Relaxed structures: CoNi2

Biaxial strain was applied to CoNi2 in the (001) plane. Positive strain is tensile. The atoms and the rest of the lattice relaxed, so that the only stress is the imposed one.

CoNi2 (I4/mmm), spin-polarized, relaxed in optB88-vdW (VASP):
{"group": "I4/mmm", "cell": {"a": 2.471, "c": 10.595}, "sites": [["Co", "2a", 0, 0, 0], ["Ni", "4e", 0, 0, 0.335]]}

CoNi2 (I4/mmm), spin-polarized, relaxed in mBEEF (VASP):
{"group": "I4/mmm", "cell": {"a": 2.446, "c": 10.517}, "sites": [["Co", "2a", 0, 0, 0], ["Ni", "4e", 0, 0, 0.3335]]}

CoNi2 (I4/mmm), -1% biaxial strain in the (001) plane, spin-polarized, relaxed in r2SCAN (our DFT code):
{"group": "I4/mmm", "cell": {"a": 2.422, "c": 10.687}, "sites": [["Co", "2a", 0, 0, 0], ["Ni", "4e", 0, 0, 0.3338]]}

CoNi2 (I4/mmm), -1% biaxial strain in the (001) plane, spin-polarized, relaxed in PBEsol (our DFT code):
{"group": "I4/mmm", "cell": {"a": 2.417, "c": 10.568}, "sites": [["Co", "2a", 0, 0, 0], ["Ni", "4e", 0, 0, 0.3348]]}

CoNi2 (I4/mmm), -1% biaxial strain in the (001) plane, spin-polarized, relaxed in optB88-vdW (VASP):
{"group": "I4/mmm", "cell": {"a": 2.447, "c": 10.71}, "sites": [["Co", "2a", 0, 0, 0], ["Ni", "4e", 0, 0, 0.3349]]}

CoNi2 (I4/mmm), -1% biaxial strain in the (001) plane, spin-polarized, relaxed in mBEEF (VASP):
{"group": "I4/mmm", "cell": {"a": 2.421, "c": 10.618}, "sites": [["Co", "2a", 0, 0, 0], ["Ni", "4e", 0, 0, 0.3333]]}

CoNi2 (I4/mmm), -0.5% biaxial strain in the (001) plane, spin-polarized, relaxed in r2SCAN (our DFT code):
{"group": "I4/mmm", "cell": {"a": 2.435, "c": 10.631}, "sites": [["Co", "2a", 0, 0, 0], ["Ni", "4e", 0, 0, 0.3339]]}

CoNi2 (I4/mmm), -0.5% biaxial strain in the (001) plane, spin-polarized, relaxed in PBEsol (our DFT code):
{"group": "I4/mmm", "cell": {"a": 2.429, "c": 10.513}, "sites": [["Co", "2a", 0, 0, 0], ["Ni", "4e", 0, 0, 0.3348]]}

CoNi2 (I4/mmm), -0.5% biaxial strain in the (001) plane, spin-polarized, relaxed in optB88-vdW (VASP):
{"group": "I4/mmm", "cell": {"a": 2.459, "c": 10.653}, "sites": [["Co", "2a", 0, 0, 0], ["Ni", "4e", 0, 0, 0.335]]}

CoNi2 (I4/mmm), -0.5% biaxial strain in the (001) plane, spin-polarized, relaxed in mBEEF (VASP):
{"group": "I4/mmm", "cell": {"a": 2.434, "c": 10.565}, "sites": [["Co", "2a", 0, 0, 0], ["Ni", "4e", 0, 0, 0.3334]]}

CoNi2 (I4/mmm), +0.5% biaxial strain in the (001) plane, spin-polarized, relaxed in r2SCAN (our DFT code):
{"group": "I4/mmm", "cell": {"a": 2.459, "c": 10.521}, "sites": [["Co", "2a", 0, 0, 0], ["Ni", "4e", 0, 0, 0.334]]}

CoNi2 (I4/mmm), +0.5% biaxial strain in the (001) plane, spin-polarized, relaxed in PBEsol (our DFT code):
{"group": "I4/mmm", "cell": {"a": 2.454, "c": 10.401}, "sites": [["Co", "2a", 0, 0, 0], ["Ni", "4e", 0, 0, 0.3349]]}

CoNi2 (I4/mmm), +0.5% biaxial strain in the (001) plane, spin-polarized, relaxed in optB88-vdW (VASP):
{"group": "I4/mmm", "cell": {"a": 2.484, "c": 10.537}, "sites": [["Co", "2a", 0, 0, 0], ["Ni", "4e", 0, 0, 0.3351]]}

CoNi2 (I4/mmm), +0.5% biaxial strain in the (001) plane, spin-polarized, relaxed in mBEEF (VASP):
{"group": "I4/mmm", "cell": {"a": 2.458, "c": 10.468}, "sites": [["Co", "2a", 0, 0, 0], ["Ni", "4e", 0, 0, 0.3336]]}

CoNi2 (I4/mmm), +1% biaxial strain in the (001) plane, spin-polarized, relaxed in r2SCAN (our DFT code):
{"group": "I4/mmm", "cell": {"a": 2.471, "c": 10.466}, "sites": [["Co", "2a", 0, 0, 0], ["Ni", "4e", 0, 0, 0.334]]}

CoNi2 (I4/mmm), +1% biaxial strain in the (001) plane, spin-polarized, relaxed in PBEsol (our DFT code):
{"group": "I4/mmm", "cell": {"a": 2.466, "c": 10.343}, "sites": [["Co", "2a", 0, 0, 0], ["Ni", "4e", 0, 0, 0.335]]}

CoNi2 (I4/mmm), +1% biaxial strain in the (001) plane, spin-polarized, relaxed in optB88-vdW (VASP):
{"group": "I4/mmm", "cell": {"a": 2.496, "c": 10.478}, "sites": [["Co", "2a", 0, 0, 0], ["Ni", "4e", 0, 0, 0.3351]]}

CoNi2 (I4/mmm), +1% biaxial strain in the (001) plane, spin-polarized, relaxed in mBEEF (VASP):
{"group": "I4/mmm", "cell": {"a": 2.47, "c": 10.42}, "sites": [["Co", "2a", 0, 0, 0], ["Ni", "4e", 0, 0, 0.3336]]}

CoNi2 (I4/mmm), +1% biaxial strain in the (001) plane, other dimensions held, spin-polarized, relaxed in r2SCAN (our DFT code):
{"group": "I4/mmm", "cell": {"a": 2.471, "c": 10.576}, "sites": [["Co", "2a", 0, 0, 0], ["Ni", "4e", 0, 0, 0.334]]}

CoNi2 (I4/mmm), +1% biaxial strain in the (001) plane, other dimensions held, spin-polarized, relaxed in PBEsol (our DFT code):
{"group": "I4/mmm", "cell": {"a": 2.466, "c": 10.457}, "sites": [["Co", "2a", 0, 0, 0], ["Ni", "4e", 0, 0, 0.335]]}

CoNi2 (I4/mmm), +1% biaxial strain in the (001) plane, other dimensions held, spin-polarized, relaxed in optB88-vdW (VASP):
{"group": "I4/mmm", "cell": {"a": 2.496, "c": 10.595}, "sites": [["Co", "2a", 0, 0, 0], ["Ni", "4e", 0, 0, 0.3352]]}

CoNi2 (I4/mmm), +1% biaxial strain in the (001) plane, other dimensions held, spin-polarized, relaxed in mBEEF (VASP):
{"group": "I4/mmm", "cell": {"a": 2.47, "c": 10.516}, "sites": [["Co", "2a", 0, 0, 0], ["Ni", "4e", 0, 0, 0.3335]]}
